Relaxed structures: BaBiO3

In BaBiO3, every O atom was replaced by S or Se. Each began in the structure of BaBiO3, and the atoms and the lattice relaxed within its symmetry.

BaBiO3 (C2/m), relaxed in MS-PBEl (VASP):
{"group": "C2/m", "cell": {"a": 10.732, "b": 6.212, "c": 6.25, "beta": 125.28}, "sites": [["Ba", "4i", 0.249, 0, 0.7408], ["Bi", "2a", 0, 0, 0], ["Bi", "2d", 0, 0.5, 0.5], ["O", "4i", 0.2412, 0.5, 0.8178], ["O", "8j", 0.0424, 0.2561, 0.302]]}

BaBiO3 (C2/m), relaxed in optB88-vdW (CP2K):
{"group": "C2/m", "cell": {"a": 10.817, "b": 6.241, "c": 6.32, "beta": 125.31}, "sites": [["Ba", "4i", 0.2489, 0, 0.7408], ["Bi", "2a", 0, 0, 0], ["Bi", "2d", 0, 0.5, 0.5], ["O", "4i", 0.2408, 0.5, 0.8197], ["O", "8j", 0.0446, 0.256, 0.3046]]}

BaBiS3 (Imma), unstable to distortion according to a learned potential, relaxed in PBEsol (our DFT code):
{"group": "Imma", "cell": {"a": 7.197, "b": 10.304, "c": 7.417}, "sites": [["Ba", "4e", 0, 0.25, 0.9849], ["Bi", "4b", 0, 0, 0.5], ["S", "4e", 0, 0.25, 0.4017], ["S", "8g", 0.25, 0.0596, 0.75]]}

BaBiS3 (Imma), unstable to distortion according to a learned potential, relaxed in HSE06 (our DFT code):
{"group": "Imma", "cell": {"a": 7.255, "b": 10.364, "c": 7.414}, "sites": [["Ba", "4e", 0, 0.25, 0.5147], ["Bi", "4a", 0, 0, 0], ["S", "4e", 0, 0.25, 0.0927], ["S", "8g", 0.25, 0.0542, 0.75]]}

BaBiSe3 (Imma), unstable to distortion according to a learned potential, relaxed in PBEsol (our DFT code):
{"group": "Imma", "cell": {"a": 6.326, "b": 11.103, "c": 8.808}, "sites": [["Ba", "4e", 0, 0.25, 0.4835], ["Bi", "4a", 0, 0, 0], ["Se", "4e", 0, 0.25, 0.1094], ["Se", "8g", 0.25, 0.0793, 0.75]]}

BaBiSe3 (Imma), unstable to distortion according to a learned potential, relaxed in MS-PBEl (VASP):
{"group": "Imma", "cell": {"a": 6.487, "b": 11.323, "c": 8.887}, "sites": [["Ba", "4e", 0, 0.25, 0.5151], ["Bi", "4a", 0, 0, 0], ["Se", "4e", 0, 0.25, 0.8964], ["Se", "8g", 0.25, 0.0711, 0.25]]}

BaBiSe3 (Imma), unstable to distortion according to a learned potential, relaxed in HSE06 (our DFT code):
{"group": "Imma", "cell": {"a": 6.426, "b": 11.229, "c": 8.833}, "sites": [["Ba", "4e", 0, 0.25, 0.5165], ["Bi", "4a", 0, 0, 0], ["Se", "4e", 0, 0.25, 0.8947], ["Se", "8g", 0.25, 0.0739, 0.25]]}

BaBiSe3 (Imma), unstable to distortion according to a learned potential, relaxed in optB88-vdW (CP2K):
{"group": "Imma", "cell": {"a": 6.543, "b": 11.388, "c": 8.961}, "sites": [["Ba", "4e", 0, 0.25, 0.5168], ["Bi", "4a", 0, 0, 0], ["Se", "4e", 0, 0.25, 0.8895], ["Se", "8g", 0.25, 0.0788, 0.25]]}
